Relaxed structures: Sr2FeVO6

In Sr2FeVO6, every Fe atom was replaced by Mn, Co, Ni or Ga. Each began in the structure of Sr2FeVO6, and the atoms and the lattice relaxed within its symmetry.

Sr2FeVO6 (P4/mmm), spin-polarized, unstable to distortion according to a learned potential, relaxed in PBEsol (VASP):
{"group": "P4/mmm", "cell": {"a": 3.812, "c": 7.6}, "sites": [["Fe", "1c", 0.5, 0.5, 0], ["O", "2e", 0, 0.5, 0.5], ["O", "2f", 0, 0.5, 0], ["O", "2h", 0.5, 0.5, 0.2566], ["Sr", "2g", 0, 0, 0.241], ["V", "1d", 0.5, 0.5, 0.5]]}

Sr2GaVO6 (P4/mmm), unstable to distortion according to a learned potential, relaxed in PBEsol (VASP):
{"group": "P4/mmm", "cell": {"a": 3.838, "c": 7.764}, "sites": [["Ga", "1c", 0.5, 0.5, 0], ["O", "2e", 0, 0.5, 0.5], ["O", "2f", 0, 0.5, 0], ["O", "2h", 0.5, 0.5, 0.2663], ["Sr", "2g", 0, 0, 0.2359], ["V", "1d", 0.5, 0.5, 0.5]]}
